Relaxed structures: Fe2CoNi

A uniaxial stress strained Fe2CoNi along [100]. Positive strain is tensile. The atoms and the rest of the lattice relaxed, so that the only stress is the imposed one.

Fe2CoNi (P4/mmm), -0.75% uniaxial strain along [100], spin-polarized, relaxed in PBEsol:
{"group": "Pmmm", "cell": {"a": 3.425, "b": 3.536, "c": 3.562}, "sites": [["Co", "1h", 0.5, 0.5, 0.5], ["Fe", "1c", 0, 0, 0.5], ["Fe", "1e", 0, 0.5, 0], ["Ni", "1b", 0.5, 0, 0]]}

Fe2CoNi (P4/mmm), -1.5% uniaxial strain along [100], spin-polarized, relaxed in PBEsol:
{"group": "Pmmm", "cell": {"a": 3.448, "b": 3.51, "c": 3.554}, "sites": [["Co", "1h", 0.5, 0.5, 0.5], ["Fe", "1c", 0, 0, 0.5], ["Fe", "1e", 0, 0.5, 0], ["Ni", "1b", 0.5, 0, 0]]}

Fe2CoNi (P4/mmm), -2.25% uniaxial strain along [100], spin-polarized, relaxed in PBEsol:
{"group": "Pmmm", "cell": {"a": 3.469, "b": 3.483, "c": 3.548}, "sites": [["Co", "1h", 0.5, 0.5, 0.5], ["Fe", "1c", 0, 0, 0.5], ["Fe", "1e", 0, 0.5, 0], ["Ni", "1b", 0.5, 0, 0]]}

Fe2CoNi (P4/mmm), -2.25% uniaxial strain along [100], other dimensions held, spin-polarized, relaxed in PBEsol:
{"group": "Pmmm", "cell": {"a": 3.405, "b": 3.483, "c": 3.563}, "sites": [["Co", "1h", 0.5, 0.5, 0.5], ["Fe", "1c", 0, 0, 0.5], ["Fe", "1e", 0, 0.5, 0], ["Ni", "1b", 0.5, 0, 0]]}
